Crystal record: Gd2Mn2O7 (C2/m)

Gd2Mn2O7 was derived from Gd2Ti2O7 (C2/m) by replacing Ti by Mn.

VASP relaxed the cell in PBEsol, with PBE PAW potentials (O, Mn_pv, Gd), a 520 eV cutoff, Gaussian smearing of 0.1 eV. That geometry also served for r2SCAN (VASP). A copy was also relaxed with the machine-learned potential CHGNet 0.3.0.

Computing times, on virtual CPUs of a shared Intel Xeon server
Method | k-points | One run
PBEsol (VASP) | 6×6×6 | not given
r2SCAN (VASP) | 6×6×6 | not given
HSE06 (VASP) | 3×3×4 | not given
CHGNet 0.3.0 | n/a | under 1 s on 1 CPU
PBEsol+DMFT (w2dynamics) | 8×6×6 | 11 min on 8 CPUs
One run is the wall time to compute the 11-atom cell from scratch, at fixed geometry with those k-points, plus any analysis of its bands, orbitals and charges, which differs between methods. DMFT's k-points and times are for primitive cells, which can have fewer atoms, and one run covers its bands and all the iterations of its loop.

A machine-learned potential finds that this structure, once disturbed, distorts and gains at least 12 meV per atom. The formation energy's elemental references include antiferromagnetic fcc Mn. PBEsol: Without U the 4f levels lie too near the Fermi level. r2SCAN: Without U the 4f levels lie too near the Fermi level. The density of states is a broadened average over interpolated bands, and can be 20% or more from the value at the Fermi level itself. The spins were started parallel, and another order may lie lower.

data_Gd2Mn2O7
_symmetry_space_group_name_H-M 'C2/m'
_symmetry_Int_Tables_number 12
_cell_length_a 7.148
_cell_length_b 9.03
_cell_length_c 5.013
_cell_angle_alpha 90
_cell_angle_beta 101.5
_cell_angle_gamma 90
loop_
_atom_site_label
_atom_site_fract_x
_atom_site_fract_y
_atom_site_fract_z
O1 0 0 0.5
O2 0.6042 0 0.2699
O3 0.2433 0.1564 0.2127
Mn1 0.2298 0 0.4181
Gd1 0 0.3019 0

Formation energy (eV/atom): PBEsol gives −2.445
Spin moment per atom (μB): PBEsol gives 1.82, r2SCAN gives 1.82
Volume per atom (Å³): PBEsol gives 14.41, CHGNet 0.3.0 gives 15.30
Bulk modulus (GPa): CHGNet 0.3.0 gives 90
Density of states within 0.4 eV of E_F (states/eV per atom): PBEsol gives 0.30, r2SCAN gives 0.22

It has no band gap in PBEsol, and the states at the Fermi level are mainly Mn d and O p. Dynamical mean-field theory (PBEsol+DMFT in w2dynamics; U = 6.8 eV and J = 0.76 eV on Mn d; a static U of 8 eV on O p; no 4f states) describes the paramagnet at 600 K. Such results depend on U and J, and some true Mott insulators stay metals. The paramagnet is a bad metal, in which d electrons of Mn scatter too strongly to form quasiparticles, so it has no mass enhancement. It has unscreened d moments of up to 2.8 μB.

At 0 K, CHGNet 0.3.0 finds no imaginary vibration in a supercell of 22 atoms.